Al4PAs3 (Cc)

This crystal was built from Al4PAs3 (Cm; itself made from AlAs by substitution) by rearranging the P and As atoms into a pattern of space group Cc.

We optimised the atoms and lattice with plane-wave PBE in VASP, keeping the symmetry. We then ran the hybrid HSE06@PBE (GPAW) on the result. For comparison we relaxed it with the machine-learned potential PET-OMAD-S.

Computing times, on virtual CPUs of a shared server
Method | k-points | One run
PBE (VASP) | 4×4×4 | not given
SCAN (GPAW) | 4×4×4 | 5.4 min on 4 CPUs
HSE06@PBE (GPAW) | 2×2×2 | 1.7 min on 2 CPUs
PET-OMAD-S | n/a | under 1 s on 1 CPU
One run is the wall time to compute the 16-atom cell from scratch, at fixed geometry with those k-points, plus any analysis of its bands, orbitals and charges, which differs between methods.

The formation energy's elemental references include orthorhombic P.

The crystal is monoclinic (Cc). Its primitive cell in POSCAR format:
Al4PAs3
1.0
-6.6509 2.0079 0.0005
1.2105 4.0112 -6.8442
1.2079 -4.0139 -6.8433
Al P As
8 2 6
Direct
0.9977 0.0038 0.0033
0.0053 0.5069 0.5089
0.9921 0.9975 0.5049
0.9947 0.5086 0.9946
0.4921 0.259 0.5049
0.4977 0.7543 0.0033
0.5053 0.7457 0.5089
0.4947 0.2581 0.9946
0.8729 0.6895 0.6279
0.3729 0.4439 0.6279
0.8708 0.1929 0.1265
0.8718 0.1942 0.6271
0.8745 0.69 0.1304
0.3745 0.941 0.1304
0.3718 0.9402 0.6271
0.3708 0.442 0.1265

Property | Method and value
Band gap (eV) | PBE gives 1.47, HSE06@PBE gives 2.12
Formation energy (eV/atom) | PBE gives −0.519, PET-OMAD-S gives −0.462
Volume per atom (Å³) | PBE gives 22.83, PET-OMAD-S gives 22.24
Bulk modulus (GPa) | PET-OMAD-S gives 71

In PBE the gap is direct in this ordered cell; the valence edge is mainly As p; the conduction edge is mainly Al p and As s.

At 0 K, PBE finds no imaginary vibration at the zone centre.